Monoclinic InGaSe2 from first principles

InGaSe2 was built from InAlSe2 (Cc) by replacing Al by Ga.

Structure relaxed by r2SCAN in our DFT code. Also run on that structure: G0W0@HSE06 (VASP). Relaxed separately: PBEsol (our DFT code).

Computing times, on virtual CPUs of a shared AMD EPYC server
Method | k-points | One run
r2SCAN (our DFT code) | 4×4×5 | 83 s on 1 CPU
PBEsol (our DFT code) | 4×4×5 | 55 s on 1 CPU
r2SCAN+D4 (our DFT code) | 4×4×5 | 48 s on 1 CPU
DD-r2SCANH (VASP) | 3×3×3 | not given
HSE06 (VASP) | 3×3×3 | not given
G0W0@HSE06 (VASP) | 2×2×3 | not given
One run is the wall time to compute the 8-atom cell from scratch, at fixed geometry with those k-points, plus any analysis of its bands, orbitals and charges, which differs between methods. One run of DD-r2SCANH (VASP) leaves out the run for its permittivity.

The G0W0@HSE06 k-mesh misses a band edge, which was reached by a step of 0.17 eV along the r2SCAN bands.

The crystal is monoclinic, Cc (No. 9), with a = 9.708 Å, b = 9.304 Å, c = 6.459 Å, β = 131.1°. Its sites are Ga 4a (0.437, 0.121, 0.997); Se 4a (0.410, 0.122, 0.604), 4a (0.200, 0.731, 0.424); In 4a (0.485, 0.420, 0.484). In has 3 Se at 2.94 to 3.09 Å; Ga has 4 Se at 2.38 to 2.45 Å.

Property | r2SCAN | G0W0@HSE06 | PBEsol
Band gap (eV) | 0.96 | 1.69 | 0.35
Formation energy (eV/atom) | −0.560 | n/a | −0.429
Volume per atom (Å³) | 27.48 | n/a | 25.86
Bulk modulus (GPa) | n/a | n/a | 27
Harmonic-mean electron mass (m_e) | n/a | n/a | 0.208
Harmonic-mean hole mass (m_e) | 0.48 | n/a | 0.54

In r2SCAN the gap is indirect; the valence edge is mainly In s and Se p; the conduction edge is mainly In p and Ga s. mBEEF in the program VASP has no result, as its relaxation didn't settle in 14 steps. evGW@r2SCAN in the program VASP has no result, as its cycles of GW didn't settle.

A sample of this composition has been made, with a cell that fits I4/mcm (quoted by Mobarak et al., 1997).

At 0 K, r2SCAN finds a vibration that is very soft or unstable, though PBEsol finds no imaginary vibration at the zone centre.